Relaxed structures: WMoS2Se2

Biaxial strain was applied to WMoS2Se2 in the (0001) plane. Positive strain is tensile. The atoms and the rest of the lattice relaxed, so that the only stress is the imposed one.

WMoS2Se2 (P3m1), relaxed in PBE+D3(BJ):
{"group": "P3m1", "cell": {"a": 3.214, "c": 12.448}, "sites": [["Mo", "1a", 0, 0, 0.2597], ["S", "1a", 0, 0, 0.6164], ["S", "1b", "1/3", "2/3", 0.3827], ["Se", "1a", 0, 0, 0.8784], ["Se", "1b", "1/3", "2/3", 0.1225], ["W", "1b", "1/3", "2/3", 0.7403]]}

WMoS2Se2 (P3m1), -2.4% biaxial strain in the (0001) plane, relaxed in PBE+D3(BJ):
{"group": "P3m1", "cell": {"a": 3.137, "c": 12.56}, "sites": [["Mo", "1a", 0, 0, 0.2599], ["S", "1a", 0, 0, 0.6151], ["S", "1b", "1/3", "2/3", 0.3839], ["Se", "1a", 0, 0, 0.8794], ["Se", "1b", "1/3", "2/3", 0.1216], ["W", "1b", "1/3", "2/3", 0.7402]]}

WMoS2Se2 (P3m1), -1.2% biaxial strain in the (0001) plane, relaxed in PBE+D3(BJ):
{"group": "P3m1", "cell": {"a": 3.175, "c": 12.503}, "sites": [["Mo", "1a", 0, 0, 0.2598], ["S", "1a", 0, 0, 0.6158], ["S", "1b", "1/3", "2/3", 0.3833], ["Se", "1a", 0, 0, 0.8789], ["Se", "1b", "1/3", "2/3", 0.1221], ["W", "1b", "1/3", "2/3", 0.7402]]}

WMoS2Se2 (P3m1), +1.2% biaxial strain in the (0001) plane, relaxed in PBE+D3(BJ):
{"group": "P3m1", "cell": {"a": 3.252, "c": 12.395}, "sites": [["Mo", "1a", 0, 0, 0.2597], ["S", "1a", 0, 0, 0.617], ["S", "1b", "1/3", "2/3", 0.3821], ["Se", "1a", 0, 0, 0.8778], ["Se", "1b", "1/3", "2/3", 0.123], ["W", "1b", "1/3", "2/3", 0.7403]]}

WMoS2Se2 (P3m1), +2.4% biaxial strain in the (0001) plane, relaxed in PBE+D3(BJ):
{"group": "P3m1", "cell": {"a": 3.291, "c": 12.344}, "sites": [["Mo", "1a", 0, 0, 0.2596], ["S", "1a", 0, 0, 0.6177], ["S", "1b", "1/3", "2/3", 0.3816], ["Se", "1a", 0, 0, 0.8773], ["Se", "1b", "1/3", "2/3", 0.1235], ["W", "1b", "1/3", "2/3", 0.7404]]}

WMoS2Se2 (P3m1), +2.4% biaxial strain in the (0001) plane, other dimensions held, relaxed in PBE+D3(BJ):
{"group": "P3m1", "cell": {"a": 3.291, "c": 12.448}, "sites": [["Mo", "1a", 0, 0, 0.2595], ["S", "1a", 0, 0, 0.6187], ["S", "1b", "1/3", "2/3", 0.3806], ["Se", "1a", 0, 0, 0.8764], ["Se", "1b", "1/3", "2/3", 0.1244], ["W", "1b", "1/3", "2/3", 0.7404]]}
